ZrTi2AlB (P4/mmm)

This crystal was derived from HfTi2InB (P4/mmm) by replacing In by Al, then replacing Hf by Zr.

Method
We optimised the atoms and lattice with plane-wave r2SCAN in our DFT code, keeping the symmetry. For comparison we relaxed it with the hybrid HSE06 (our DFT code) and PBEsol (our DFT code).

Computing times, on virtual CPUs of a shared AMD EPYC server
Method | k-points | One run
r2SCAN (our DFT code) | 9×9×9 | 33 s on 1 CPU
r2SCAN (VASP) | 9×9×9 | not given
PBEsol (our DFT code) | 9×9×9 | 15 s on 1 CPU
r2SCAN+SOC (our DFT code) | 9×9×9 | 46 s on 1 CPU
MS-B86bl (VASP) | 9×9×9 | not given
HSE06 (our DFT code) | 7×7×7 | 32 s on 2 CPUs
HSEsol (our DFT code) | 7×7×7 | 37 s on 2 CPUs
One run is the wall time to compute the 5-atom cell from scratch, at fixed geometry with those k-points, plus any analysis of its bands, orbitals and charges, which differs between methods.

HSE06 tends to make a metal's bands too wide and its moments too large, so a GGA is often nearer to measurement. The density of states is a broadened average over interpolated bands, and can be 20% or more from the value at the Fermi level itself.

Structure
The crystal is tetragonal (P4/mmm). Its primitive cell in JSON:
{"lattice_angstrom": [[4.3021, 0.0, 0.0], [0.0, 4.3021, 0.0], [0.0, 0.0, 4.5531]], "species": ["B", "Ti", "Ti", "Al", "Zr"], "fractional": [[0.0, 0.0, 0.5], [0.0, 0.5, 0.5], [0.5, 0.0, 0.5], [0.5, 0.5, 0.0], [0.0, 0.0, 0.0]]}

Stability
At 0 K, r2SCAN finds no imaginary vibration at the zone centre, though the machine-learned potential PET-MAD-S 1.6 finds a vibration that is very soft or unstable.

Properties
Property | Method and value
Formation energy (eV/atom) | r2SCAN gives −0.426, HSE06 gives −0.451, PBEsol gives −0.375
Volume per atom (Å³) | r2SCAN gives 16.85, HSE06 gives 16.66, PBEsol gives 16.51
Bulk modulus (GPa) | HSE06 gives 137, PBEsol gives 132
Density of states at E_F (states/eV per atom) | r2SCAN gives 0.57, HSE06 gives 0.44, PBEsol gives 0.62
Shear modulus (GPa) | HSE06 gives 106, PBEsol gives 95
Debye temperature from elasticity (K) | HSE06 gives 625, PBEsol gives 593

It has no band gap in r2SCAN, and the states at the Fermi level are mainly Ti d and Zr d. It has none in HSE06 or HSEsol either.